Relaxed structures: Ni5SnAs2

In Ni5SnAs2, every Ni atom was replaced by Co, Pd or Au. Each began in the structure of Ni5SnAs2, and the atoms and the lattice relaxed within its symmetry.

Ni5SnAs2 (Immm), relaxed in PBEsol:
{"group": "Immm", "cell": {"a": 3.686, "b": 5.155, "c": 11.136}, "sites": [["As", "4i", 0, 0, 0.2097], ["Ni", "2a", 0, 0, 0], ["Ni", "8l", 0, 0.2594, 0.3795], ["Sn", "2d", 0, 0.5, 0]]}

Ni5SnAs2 (Immm), relaxed in r2SCAN+rVV10:
{"group": "Immm", "cell": {"a": 3.687, "b": 5.166, "c": 11.142}, "sites": [["As", "4i", 0, 0, 0.2089], ["Ni", "2a", 0, 0, 0], ["Ni", "8l", 0, 0.2586, 0.3786], ["Sn", "2d", 0, 0.5, 0]]}

Ni5SnAs2 (Immm), relaxed in HSE06:
{"group": "Immm", "cell": {"a": 3.655, "b": 5.252, "c": 11.115}, "sites": [["As", "4i", 0, 0, 0.2071], ["Ni", "2a", 0, 0, 0], ["Ni", "8l", 0, 0.2556, 0.3746], ["Sn", "2d", 0, 0.5, 0]]}

Ni5SnAs2 (Immm), relaxed in HSE12s:
{"group": "Immm", "cell": {"a": 3.593, "b": 5.333, "c": 11.074}, "sites": [["As", "4i", 0, 0, 0.2062], ["Ni", "2a", 0, 0, 0], ["Ni", "8l", 0, 0.2537, 0.3723], ["Sn", "2d", 0, 0.5, 0]]}

Co5SnAs2 (Immm), spin-polarized, relaxed in PBEsol:
{"group": "Immm", "cell": {"a": 3.607, "b": 5.208, "c": 10.89}, "sites": [["As", "4i", 0, 0, 0.2101], ["Co", "2a", 0, 0, 0], ["Co", "8l", 0, 0.2632, 0.3785], ["Sn", "2d", 0, 0.5, 0]]}

Co5SnAs2 (Immm), spin-polarized, relaxed in r2SCAN+rVV10:
{"group": "Immm", "cell": {"a": 3.535, "b": 5.46, "c": 10.927}, "sites": [["As", "4i", 0, 0, 0.2109], ["Co", "2a", 0, 0, 0], ["Co", "8l", 0, 0.2618, 0.3753], ["Sn", "2d", 0, 0.5, 0]]}

Co5SnAs2 (Immm), spin-polarized, relaxed in HSE06 (doubtful):
{"group": "Immm", "cell": {"a": 3.596, "b": 5.742, "c": 11.227}, "sites": [["As", "4i", 0, 0, 0.2157], ["Co", "2a", 0, 0, 0], ["Co", "8l", 0, 0.2579, 0.3758], ["Sn", "2d", 0, 0.5, 0]]}

Co5SnAs2 (Immm), spin-polarized, relaxed in HSE12s (doubtful):
{"group": "Immm", "cell": {"a": 3.845, "b": 5.857, "c": 11.968}, "sites": [["As", "4i", 0, 0, 0.2118], ["Co", "2a", 0, 0, 0], ["Co", "8l", 0, 0.2601, 0.3812], ["Sn", "2d", 0, 0.5, 0]]}

Pd5SnAs2 (Immm), unstable to distortion according to a learned potential, relaxed in r2SCAN+rVV10:
{"group": "Immm", "cell": {"a": 3.839, "b": 5.794, "c": 12.034}, "sites": [["As", "4i", 0, 0, 0.2059], ["Pd", "2a", 0, 0, 0], ["Pd", "8l", 0, 0.2466, 0.3724], ["Sn", "2d", 0, 0.5, 0]]}

Pd5SnAs2 (Immm), unstable to distortion according to a learned potential, relaxed in HSE06:
{"group": "Immm", "cell": {"a": 3.776, "b": 5.941, "c": 11.987}, "sites": [["As", "4i", 0, 0, 0.2043], ["Pd", "2a", 0, 0, 0], ["Pd", "8l", 0, 0.2438, 0.3687], ["Sn", "2d", 0, 0.5, 0]]}

Pd5SnAs2 (Immm), unstable to distortion according to a learned potential, relaxed in HSE12s:
{"group": "Immm", "cell": {"a": 3.738, "b": 5.976, "c": 11.979}, "sites": [["As", "4i", 0, 0, 0.2038], ["Pd", "2a", 0, 0, 0], ["Pd", "8l", 0, 0.2424, 0.3679], ["Sn", "2d", 0, 0.5, 0]]}

Au5SnAs2 (Immm), relaxed in PBEsol:
{"group": "Immm", "cell": {"a": 3.963, "b": 5.582, "c": 14.048}, "sites": [["As", "4i", 0, 0, 0.2176], ["Au", "2a", 0, 0, 0], ["Au", "8l", 0, 0.2502, 0.3771], ["Sn", "2d", 0, 0.5, 0]]}

Au5SnAs2 (Immm), relaxed in r2SCAN+rVV10:
{"group": "Immm", "cell": {"a": 3.937, "b": 5.593, "c": 14.244}, "sites": [["As", "4i", 0, 0, 0.2178], ["Au", "2a", 0, 0, 0], ["Au", "8l", 0, 0.2491, 0.3758], ["Sn", "2d", 0, 0.5, 0]]}

Au5SnAs2 (Immm), relaxed in HSE06:
{"group": "Immm", "cell": {"a": 4.047, "b": 5.64, "c": 13.957}, "sites": [["As", "4i", 0, 0, 0.2148], ["Au", "2a", 0, 0, 0], ["Au", "8l", 0, 0.2494, 0.3757], ["Sn", "2d", 0, 0.5, 0]]}

Au5SnAs2 (Immm), relaxed in HSE12s:
{"group": "Immm", "cell": {"a": 4.05, "b": 5.653, "c": 13.915}, "sites": [["As", "4i", 0, 0, 0.2141], ["Au", "2a", 0, 0, 0], ["Au", "8l", 0, 0.2492, 0.3756], ["Sn", "2d", 0, 0.5, 0]]}

Pd5SnAs2 (Immm), held on the lattice of Ni5SnAs2, relaxed in r2SCAN:
{"group": "Immm", "cell": {"a": 3.701, "b": 5.187, "c": 11.178}, "sites": [["As", "4i", 0, 0, 0.2078], ["Pd", "2a", 0, 0, 0], ["Pd", "8l", 0, 0.2498, 0.3762], ["Sn", "2d", 0, 0.5, 0]]}

Pd5SnAs2 (Immm), held on the lattice of Ni5SnAs2, relaxed in PBEsol:
{"group": "Immm", "cell": {"a": 3.686, "b": 5.155, "c": 11.136}, "sites": [["As", "4i", 0, 0, 0.2081], ["Pd", "2a", 0, 0, 0], ["Pd", "8l", 0, 0.2503, 0.3765], ["Sn", "2d", 0, 0.5, 0]]}

Pd5SnAs2 (Immm), held on the lattice of Ni5SnAs2, relaxed in r2SCAN+rVV10:
{"group": "Immm", "cell": {"a": 3.687, "b": 5.166, "c": 11.142}, "sites": [["As", "4i", 0, 0, 0.2079], ["Pd", "2a", 0, 0, 0], ["Pd", "8l", 0, 0.2499, 0.3763], ["Sn", "2d", 0, 0.5, 0]]}

Pd5SnAs2 (Immm), held on the lattice of Ni5SnAs2, relaxed in HSE06:
{"group": "Immm", "cell": {"a": 3.656, "b": 5.252, "c": 11.113}, "sites": [["As", "4i", 0, 0, 0.2075], ["Pd", "2a", 0, 0, 0], ["Pd", "8l", 0, 0.249, 0.3748], ["Sn", "2d", 0, 0.5, 0]]}

Pd5SnAs2 (Immm), held on the lattice of Ni5SnAs2, relaxed in HSE12s:
{"group": "Immm", "cell": {"a": 3.591, "b": 5.336, "c": 11.073}, "sites": [["As", "4i", 0, 0, 0.2075], ["Pd", "2a", 0, 0, 0], ["Pd", "8l", 0, 0.2479, 0.3736], ["Sn", "2d", 0, 0.5, 0]]}
